Relaxed structures: Ti2HgSn

Films of Ti2HgSn with (110) faces were cut to different thicknesses. Each has the bulk's composition, and bare surfaces. Indices refer to the conventional cell of the ordered crystal (Pmmm). On the tetragonal axes of the simpler crystal in which Sn and Hg aren't told apart, (110) is of the type {101}. The in-plane lattice was held at the bulk's, and all atoms relaxed.

The (110) surface of Ti2HgSn (Pmmm), 4.8 Å film, relaxed in PBEsol (VASP):
8
Lattice="5.8988 0 0 0 5.0967 0 0 0 15.4213" pbc="T T F"
Sn 0 3.752 5.954
Hg 2.949 3.752 6.466
Ti 1.265 1.205 6.751
Ti 4.634 1.205 6.751
Ti 1.265 3.727 8.67
Ti 4.634 3.727 8.67
Hg 2.949 1.18 8.956
Sn 0 1.18 9.467

The (110) surface of Ti2HgSn (Pmmm), 7.3 Å film, relaxed in PBEsol (VASP):
12
Lattice="5.8988 0 0 0 5.0967 0 0 0 17.8427" pbc="T T F"
Sn 0 3.255 6.18
Hg 2.949 3.263 6.468
Ti 1.455 0.661 6.653
Ti 4.444 0.661 6.653
Sn 0 1.589 8.921
Hg 2.949 1.589 8.921
Ti 1.46 4.137 8.921
Ti 4.439 4.137 8.921
Ti 1.455 2.517 11.19
Ti 4.444 2.517 11.19
Hg 2.949 5.012 11.375
Sn 0 5.02 11.663

The (110) surface of Ti2HgSn (Pmmm), 9.7 Å film, relaxed in PBEsol (VASP):
16
Lattice="5.8988 0 0 0 5.0967 0 0 0 20.264" pbc="T T F"
Sn 0 3.31 6.114
Hg 2.949 3.288 6.474
Ti 1.432 0.706 6.658
Ti 4.467 0.706 6.658
Sn 0 1.602 8.932
Hg 2.949 1.58 8.95
Ti 1.468 4.093 8.913
Ti 4.431 4.093 8.913
Sn 0 4.919 11.332
Hg 2.949 4.941 11.314
Ti 1.468 2.428 11.351
Ti 4.431 2.428 11.351
Ti 1.432 0.718 13.606
Ti 4.467 0.718 13.606
Hg 2.949 3.233 13.79
Sn 0 3.211 14.15
